Relaxed structures: Sc2HfN3

In Sc2HfN3, every Hf atom was replaced by Ti or Sn. Each began in the structure of Sc2HfN3, and the atoms and the lattice relaxed within its symmetry.

Sc2HfN3 (P-3m1), relaxed in PBEsol (GPAW):
{"group": "P-3m1", "cell": {"a": 3.166, "c": 7.756}, "sites": [["Hf", "1a", 0, 0, 0], ["N", "1b", 0, 0, 0.5], ["N", "2d", "1/3", "2/3", 0.8356], ["Sc", "2d", "1/3", "2/3", 0.3372]]}

Sc2TiN3 (P-3m1), relaxed in r2SCAN (VASP):
{"group": "P-3m1", "cell": {"a": 3.111, "c": 7.667}, "sites": [["N", "1b", 0, 0, 0.5], ["N", "2d", "1/3", "2/3", 0.845], ["Sc", "2d", "1/3", "2/3", 0.3301], ["Ti", "1a", 0, 0, 0]]}

Sc2TiN3 (P-3m1), relaxed in PBEsol (GPAW):
{"group": "P-3m1", "cell": {"a": 3.082, "c": 7.596}, "sites": [["N", "1b", 0, 0, 0.5], ["N", "2d", "1/3", "2/3", 0.8445], ["Sc", "2d", "1/3", "2/3", 0.3302], ["Ti", "1a", 0, 0, 0]]}

Sc2SnN3 (P-3m1), relaxed in PBEsol (GPAW):
{"group": "P-3m1", "cell": {"a": 3.176, "c": 7.904}, "sites": [["N", "1b", 0, 0, 0.5], ["N", "2d", "1/3", "2/3", 0.8423], ["Sc", "2d", "1/3", "2/3", 0.3468], ["Sn", "1a", 0, 0, 0]]}

Sc2TiN3 (P-3m1), held on the lattice of Sc2HfN3, relaxed in r2SCAN (VASP):
{"group": "P-3m1", "cell": {"a": 3.187, "c": 7.816}, "sites": [["N", "1b", 0, 0, 0.5], ["N", "2d", "1/3", "2/3", 0.8452], ["Sc", "2d", "1/3", "2/3", 0.3301], ["Ti", "1a", 0, 0, 0]]}

Sc2TiN3 (P-3m1), held on the lattice of Sc2HfN3, relaxed in PBEsol (GPAW):
{"group": "P-3m1", "cell": {"a": 3.166, "c": 7.756}, "sites": [["N", "1b", 0, 0, 0.5], ["N", "2d", "1/3", "2/3", 0.8447], ["Sc", "2d", "1/3", "2/3", 0.3302], ["Ti", "1a", 0, 0, 0]]}
